Tetragonal MgCrRh2 from first principles

The starting structure is a calculated one from the Alexandria database (agm003192090).

Structure relaxed by r2SCAN in our DFT code. Relaxed separately: the hybrid HSE06 (our DFT code) and PBEsol (our DFT code).

Computing times, on virtual CPUs of a shared AMD EPYC server
Method | k-points | One run
r2SCAN (our DFT code) | 13×13×6 | 92 s on 1 CPU
r2SCAN (VASP) | 13×13×6 | not given
PBEsol (our DFT code) | 13×13×6 | 40 s on 1 CPU
r2SCAN+SOC (VASP) | 13×13×6 | not given
r2SCAN-L (VASP) | 13×13×6 | not given
HSE06 (our DFT code) | 11×11×5 | 42 s on 6 CPUs
RPA@PBEsol (VASP) | n/a | not given
PBEsol+DMFT (w2dynamics) | 20×20×10 | not given
One run is the wall time to compute the 4-atom cell from scratch, at fixed geometry with those k-points, plus any analysis of its bands, orbitals and charges, which differs between methods. The RPA's time for a cell covers about twenty starts of its program, on the primitive cell and several k-meshes, which count as one run. DMFT's k-points and times are for primitive cells, which can have fewer atoms, and one run covers its bands and all the iterations of its loop.

r2SCAN tends to overstate a metal's moments. HSE06 tends to make a metal's bands too wide and its moments too large, so a GGA is often nearer to measurement. The density of states is a broadened average over interpolated bands, and can be 20% or more from the value at the Fermi level itself. Bulk MgCrRh2 was computed with parallel spins. At its relaxed geometry under PBEsol, the lower of two antiparallel starts ends about 30 meV per magnetic atom higher, and no other order was tried. That test may not hold for r2SCAN, which finds much larger moments.

data_MgCrRh2
_symmetry_space_group_name_H-M 'P4/mmm'
_symmetry_Int_Tables_number 123
_cell_length_a 3.033
_cell_length_b 3.033
_cell_length_c 6.16
_cell_angle_alpha 90
_cell_angle_beta 90
_cell_angle_gamma 90
loop_
_atom_site_label
_atom_site_fract_x
_atom_site_fract_y
_atom_site_fract_z
Mg1 0 0 0
Cr1 0 0 0.5
Rh1 0.5 0.5 0.2659

At 0 K, PBEsol finds no imaginary vibration at the zone centre. The RPA's numerical error is about 5 meV per atom in a crystal with a clear gap and 15 in one without (40 in a magnetic metal), or at times three times that, so it doesn't resolve smaller differences. Its formation energies count from magnetic elements whose own energies can be 0.1 to 0.2 eV per atom off. In RPA@PBEsol (VASP), at the r2SCAN geometry and so with some strain energy, this crystal's formation energy from the elements is −0.269 eV/atom.

Property | r2SCAN | HSE06 | PBEsol
Formation energy (eV/atom) | −0.304 | −0.377 | −0.198
Spin moment per atom (μB) | 0.63 | 0.69 | 0.56
Volume per atom (Å³) | 14.16 | 14.31 | 13.88
Bulk modulus (GPa) | 152 | 142 | 162
Density of states at E_F (states/eV per atom) | 0.72 | 0.43 | 0.86
Shear modulus (GPa) | 74 | 74 | 64

It has no band gap in r2SCAN, and the states at the Fermi level are mainly Rh d and Cr d. It has none in HSE06 either. LDA in the program VASP has no result, as it relaxes the parent to another structure. Local-orbital PBEsol in the program CP2K has no result, as it failed a test of convergence. Dynamical mean-field theory (PBEsol+DMFT in w2dynamics; U = 4.5 eV and J = 0.7 eV on Cr d; U = 4.5 eV and J = 0.67 eV on Rh d) describes the paramagnet at 600 K. Such results depend on U and J. The paramagnet is a bad metal, in which d electrons of Cr scatter too strongly to form quasiparticles, so it has no mass enhancement. It has unscreened d moments of up to 2.8 μB.